ZnGaAlSeS2Te (P1)

This crystal was derived from MgGaAlSe3Te (P1) by replacing 66.7% of the Se by S in an ordered pattern, then replacing Mg by Zn.

How was it computed?
Structure relaxed by r2SCAN in our DFT code. Relaxed separately: the hybrid HSE06 (VASP) and PBEsol (our DFT code).

Computing times, on virtual CPUs of a shared AMD EPYC server
Method | k-points | One run
r2SCAN (our DFT code) | 5×5×5 | 2.5 min on 1 CPU
PBEsol (our DFT code) | 5×5×5 | 87 s on 1 CPU
r2SCAN+SOC (our DFT code) | 5×5×5 | 2.4 min on 2 CPUs
HISS (our DFT code) | 3×3×3 | 87 s on 1 CPU
HSE06 (VASP) | 3×3×3 | not given
One run is the wall time to compute the 7-atom cell from scratch, at fixed geometry with those k-points, plus any analysis of its bands, orbitals and charges, which differs between methods. Semilocal runs correct the energies, forces and stresses of HISS (our DFT code) and HSE06 (VASP) for a coarse k-mesh, and a single run's time leaves them out.

Spin-orbit coupling is left out of the properties listed below, though the crystal holds Te. The formation energy's elemental references include the S8 molecule. The HSE06 k-mesh is coarse, which can put its gap about 0.05 eV off.

Where are the atoms?
data_ZnGaAlSeS2Te
_symmetry_space_group_name_H-M 'P1'
_symmetry_Int_Tables_number 1
_cell_length_a 5.565
_cell_length_b 5.648
_cell_length_c 6.567
_cell_angle_alpha 113.1
_cell_angle_beta 113.11
_cell_angle_gamma 92.36
loop_
_atom_site_label
_atom_site_fract_x
_atom_site_fract_y
_atom_site_fract_z
Zn1 0.0035 0.9915 0.9919
Al1 0.7884 0.2671 0.5321
Ga1 0.5182 0.4865 0.0002
S1 0.1395 0.1379 0.7521
S2 0.6471 0.604 0.7509
Se1 0.9002 0.3797 0.2601
Te1 0.3851 0.8607 0.2904

What does the calculation predict?
Band gap (eV): r2SCAN gives 1.96, HSE06 gives 2.45, PBEsol gives 1.48
Formation energy (eV/atom): r2SCAN gives −0.852, HSE06 gives −0.825, PBEsol gives −0.689
Volume per atom (Å³): r2SCAN gives 24.27, HSE06 gives 24.39, PBEsol gives 23.61
Mean static permittivity: r2SCAN gives 9.2, PBEsol gives 10.2
Bulk modulus (GPa): PBEsol gives 44
Harmonic-mean electron mass (m_e): HSE06 gives 0.226

In r2SCAN the gap is nearly direct; the valence edge is mainly Te p and Se p.

What is known of its stability?
At 0 K, r2SCAN finds no imaginary vibration at the zone centre.